Crystal record: RuIr2Si2 (P-3m1)

The starting structure is a calculated one from the Alexandria database (agm005939175).

We optimised the atoms and lattice with plane-wave r2SCAN in our DFT code, keeping the symmetry. For comparison we relaxed it with the hybrid HSE06 (our DFT code).

Computing times, on virtual CPUs of a shared AMD EPYC server
Method | k-points | One run
r2SCAN (our DFT code) | 10×10×7 | 31 s on 1 CPU
OFR2 (VASP) | 10×10×7 | not given
r2SCAN+rVV10 (VASP) | 10×10×7 | not given
HSE06 (our DFT code) | 8×8×6 | 67 s on 2 CPUs
PBEsol+DMFT (w2dynamics) | 14×14×10 | not given
One run is the wall time to compute the 5-atom cell from scratch, at fixed geometry with those k-points, plus any analysis of its bands, orbitals and charges, which differs between methods. DMFT's k-points and times are for primitive cells, which can have fewer atoms, and one run covers its bands and all the iterations of its loop.

The plasma energy is the unscreened one, from the bands' slopes on the Fermi surface, which was sampled on a fine grid of its own, and not on the k-mesh. It is not the plasmon's energy, which is shifted by transitions between bands. Among metals that have been measured, Drude fits to optical data mostly come within 10% of such values for simple and noble metals. They are up to about 40% lower for transition metals and their compounds, and lower still for strongly correlated ones. The mean over directions is a root mean square. Spin-orbit coupling can matter with Ir: in tests on metals with 5d elements, it lowered the plasma energy by 5% typically and 17% at most. The resistivity is only the part that phonons cause in a perfect, ordered crystal, by the Boltzmann equation with harmonic phonons and no thermal expansion. In tests, half of 74 compounds measured 1.1 to 2 times r2SCAN's value, or 1.2 to 2.1 times PBEsol's, in part from their defects. A quarter measured more, carbides often several times as much, and a few about a third less than was computed. Spin-orbit coupling is left out, and can matter with Ir: in tests with Ta, W, Re, Ir and Pt, leaving it out put the resistivity 4 to 36% low. The mean over directions is the inverse of the mean conductivity, and is near a polycrystal's value. HSE06 tends to make a metal's bands too wide and its moments too large, so a GGA is often nearer to measurement.

The crystal is trigonal (P-3m1). Its primitive cell in fractional coordinates:
a, b, c = 3.973, 3.973, 5.115 Å; α, β, γ = 90°, 90°, 120°
Si 0.3333 0.6667 0.8027
Si 0.6667 0.3333 0.1973
Ru 0 0 0
Ir 0.3333 0.6667 0.3275
Ir 0.6667 0.3333 0.6725

Property | r2SCAN | HSE06
Formation energy (eV/atom) | −0.591 | −0.717
Volume per atom (Å³) | 13.99 | 13.81
Resistivity from phonons at 300 K (mean over directions), in μΩ cm | 11.6 | n/a
Drude plasma energy (mean over directions), in eV | 6.28 | n/a

It has no band gap in r2SCAN, and the states at the Fermi level are mainly Ru d and Ir d. It has none in HSE06 either. Dynamical mean-field theory (PBEsol+DMFT in w2dynamics; U = 4.7 eV and J = 0.62 eV on Ru d) describes the paramagnet at 600 K. Such results depend on U and J. The paramagnet is a Fermi liquid. It has a mass enhancement of 1.1 and no large unscreened d moment.

At 0 K, r2SCAN finds no imaginary vibration in a supercell of 160 atoms.